Relaxed structures: Cd5Zn2Se2Te5

A uniaxial stress strained Cd5Zn2Se2Te5 along [0001]. Positive strain is tensile. Indices refer to the conventional cell of the ordered crystal (R3m). The atoms and the rest of the lattice relaxed, so that the only stress is the imposed one.

Cd5Zn2Se2Te5 (R3m), +0.8% uniaxial strain along [0001], relaxed in r2SCAN (VASP):
{"group": "R3m", "cell": {"a": 4.446, "c": 77.539}, "sites": [["Cd", "3a", 0, 0, 0.0019], ["Cd", "3a", 0, 0, 0.2845], ["Cd", "3a", 0, 0, 0.431], ["Cd", "3a", 0, 0, 0.7193], ["Cd", "3a", 0, 0, 0.8554], ["Se", "3a", 0, 0, 0.4655], ["Se", "3a", 0, 0, 0.7536], ["Te", "3a", 0, 0, 0.0384], ["Te", "3a", 0, 0, 0.1745], ["Te", "3a", 0, 0, 0.3209], ["Te", "3a", 0, 0, 0.6035], ["Te", "3a", 0, 0, 0.8919], ["Zn", "3a", 0, 0, 0.1403], ["Zn", "3a", 0, 0, 0.5693]]}

Cd5Zn2Se2Te5 (R3m), +0.8% uniaxial strain along [0001], relaxed in PBEsol (VASP):
{"group": "R3m", "cell": {"a": 4.408, "c": 76.82}, "sites": [["Cd", "3a", 0, 0, 0.1446], ["Cd", "3a", 0, 0, 0.2807], ["Cd", "3a", 0, 0, 0.569], ["Cd", "3a", 0, 0, 0.7155], ["Cd", "3a", 0, 0, 0.9981], ["Se", "3a", 0, 0, 0.2465], ["Se", "3a", 0, 0, 0.5344], ["Te", "3a", 0, 0, 0.1081], ["Te", "3a", 0, 0, 0.3965], ["Te", "3a", 0, 0, 0.6791], ["Te", "3a", 0, 0, 0.8255], ["Te", "3a", 0, 0, 0.9617], ["Zn", "3a", 0, 0, 0.4307], ["Zn", "3a", 0, 0, 0.8597]]}

Cd5Zn2Se2Te5 (R3m), +1.6% uniaxial strain along [0001], relaxed in r2SCAN (VASP):
{"group": "R3m", "cell": {"a": 4.436, "c": 78.154}, "sites": [["Cd", "3a", 0, 0, 0.002], ["Cd", "3a", 0, 0, 0.2846], ["Cd", "3a", 0, 0, 0.4311], ["Cd", "3a", 0, 0, 0.7194], ["Cd", "3a", 0, 0, 0.8555], ["Se", "3a", 0, 0, 0.4654], ["Se", "3a", 0, 0, 0.7534], ["Te", "3a", 0, 0, 0.0382], ["Te", "3a", 0, 0, 0.1744], ["Te", "3a", 0, 0, 0.3208], ["Te", "3a", 0, 0, 0.6034], ["Te", "3a", 0, 0, 0.8919], ["Zn", "3a", 0, 0, 0.1404], ["Zn", "3a", 0, 0, 0.5695]]}

Cd5Zn2Se2Te5 (R3m), +1.6% uniaxial strain along [0001], relaxed in PBEsol (VASP):
{"group": "R3m", "cell": {"a": 4.398, "c": 77.43}, "sites": [["Cd", "3a", 0, 0, 0.1444], ["Cd", "3a", 0, 0, 0.2807], ["Cd", "3a", 0, 0, 0.5689], ["Cd", "3a", 0, 0, 0.7154], ["Cd", "3a", 0, 0, 0.998], ["Se", "3a", 0, 0, 0.2466], ["Se", "3a", 0, 0, 0.5345], ["Te", "3a", 0, 0, 0.1081], ["Te", "3a", 0, 0, 0.3966], ["Te", "3a", 0, 0, 0.6792], ["Te", "3a", 0, 0, 0.8255], ["Te", "3a", 0, 0, 0.9618], ["Zn", "3a", 0, 0, 0.4306], ["Zn", "3a", 0, 0, 0.8596]]}

Cd5Zn2Se2Te5 (R3m), +2.4% uniaxial strain along [0001], relaxed in r2SCAN (VASP):
{"group": "R3m", "cell": {"a": 4.426, "c": 78.769}, "sites": [["Cd", "3a", 0, 0, 0.0021], ["Cd", "3a", 0, 0, 0.2846], ["Cd", "3a", 0, 0, 0.4312], ["Cd", "3a", 0, 0, 0.7194], ["Cd", "3a", 0, 0, 0.8556], ["Se", "3a", 0, 0, 0.4653], ["Se", "3a", 0, 0, 0.7533], ["Te", "3a", 0, 0, 0.0381], ["Te", "3a", 0, 0, 0.1743], ["Te", "3a", 0, 0, 0.3207], ["Te", "3a", 0, 0, 0.6034], ["Te", "3a", 0, 0, 0.8918], ["Zn", "3a", 0, 0, 0.1405], ["Zn", "3a", 0, 0, 0.5695]]}

Cd5Zn2Se2Te5 (R3m), +2.4% uniaxial strain along [0001], relaxed in PBEsol (VASP):
{"group": "R3m", "cell": {"a": 4.387, "c": 78.039}, "sites": [["Cd", "3a", 0, 0, 0.0021], ["Cd", "3a", 0, 0, 0.2847], ["Cd", "3a", 0, 0, 0.4312], ["Cd", "3a", 0, 0, 0.7194], ["Cd", "3a", 0, 0, 0.8557], ["Se", "3a", 0, 0, 0.4654], ["Se", "3a", 0, 0, 0.7533], ["Te", "3a", 0, 0, 0.0381], ["Te", "3a", 0, 0, 0.1744], ["Te", "3a", 0, 0, 0.3207], ["Te", "3a", 0, 0, 0.6034], ["Te", "3a", 0, 0, 0.8918], ["Zn", "3a", 0, 0, 0.1405], ["Zn", "3a", 0, 0, 0.5695]]}

Cd5Zn2Se2Te5 (R3m), +2.4% uniaxial strain along [0001], other dimensions held, relaxed in r2SCAN (VASP):
{"group": "R3m", "cell": {"a": 4.457, "c": 78.769}, "sites": [["Cd", "3a", 0, 0, 0.1445], ["Cd", "3a", 0, 0, 0.2807], ["Cd", "3a", 0, 0, 0.5689], ["Cd", "3a", 0, 0, 0.7154], ["Cd", "3a", 0, 0, 0.998], ["Se", "3a", 0, 0, 0.2467], ["Se", "3a", 0, 0, 0.5347], ["Te", "3a", 0, 0, 0.1081], ["Te", "3a", 0, 0, 0.3965], ["Te", "3a", 0, 0, 0.6792], ["Te", "3a", 0, 0, 0.8256], ["Te", "3a", 0, 0, 0.9618], ["Zn", "3a", 0, 0, 0.4305], ["Zn", "3a", 0, 0, 0.8595]]}

Cd5Zn2Se2Te5 (R3m), +2.4% uniaxial strain along [0001], other dimensions held, relaxed in PBEsol (VASP):
{"group": "R3m", "cell": {"a": 4.419, "c": 78.039}, "sites": [["Cd", "3a", 0, 0, 0.002], ["Cd", "3a", 0, 0, 0.2846], ["Cd", "3a", 0, 0, 0.4311], ["Cd", "3a", 0, 0, 0.7193], ["Cd", "3a", 0, 0, 0.8556], ["Se", "3a", 0, 0, 0.4654], ["Se", "3a", 0, 0, 0.7533], ["Te", "3a", 0, 0, 0.0382], ["Te", "3a", 0, 0, 0.1745], ["Te", "3a", 0, 0, 0.3208], ["Te", "3a", 0, 0, 0.6035], ["Te", "3a", 0, 0, 0.8919], ["Zn", "3a", 0, 0, 0.1405], ["Zn", "3a", 0, 0, 0.5695]]}
